Relaxed structures: Co

Films of Co with (0001) faces were cut to different thicknesses. Each has the bulk's composition, and bare surfaces. The in-plane lattice was held at the bulk's, and all atoms relaxed.

Co (P6/mmm), spin-polarized, relaxed in PBEsol:
{"group": "P6/mmm", "cell": {"a": 3.903, "c": 2.401}, "sites": [["Co", "1a", 0, 0, 0], ["Co", "2d", "1/3", "2/3", 0.5]]}

The (0001) surface of Co (P6/mmm), 3.2 Å film, spin-polarized, relaxed in PBEsol:
4
Lattice="3.9028 0 0 -1.9514 3.3799 0 0 0 15.4009" pbc="T T F"
Co 0 0 6.626
Co 1.951 1.127 7.7
Co 0 2.253 7.7
Co 0 0 8.775

The (0001) surface of Co (P6/mmm), 5.6 Å film, spin-polarized, relaxed in PBEsol:
7
Lattice="3.9028 0 0 -1.9514 3.3799 0 0 0 17.8019" pbc="T T F"
Co 0 0 6.65
Co 1.951 1.127 7.678
Co 0 2.253 7.678
Co 0 0 8.901
Co 1.951 1.127 10.124
Co 0 2.253 10.124
Co 0 0 11.152

The (0001) surface of Co (P6/mmm), 8.0 Å film, spin-polarized, relaxed in PBEsol:
10
Lattice="3.9028 0 0 -1.9514 3.3799 0 0 0 20.2028" pbc="T T F"
Co 0 0 6.655
Co 1.951 1.127 7.677
Co 0 2.253 7.677
Co 0 0 8.921
Co 1.951 1.127 10.101
Co 0 2.253 10.101
Co 0 0 11.282
Co 1.951 1.127 12.526
Co 0 2.253 12.526
Co 0 0 13.548

The (0001) surface of Co (P6/mmm), 10.4 Å film, spin-polarized, relaxed in PBEsol:
13
Lattice="3.9028 0 0 -1.9514 3.3799 0 0 0 22.6037" pbc="T T F"
Co 0 0 6.675
Co 1.951 1.127 7.678
Co 0 2.253 7.678
Co 0 0 8.934
Co 1.951 1.127 10.091
Co 0 2.253 10.091
Co 0 0 11.302
Co 1.951 1.127 12.512
Co 0 2.253 12.512
Co 0 0 13.669
Co 1.951 1.127 14.925
Co 0 2.253 14.925
Co 0 0 15.929
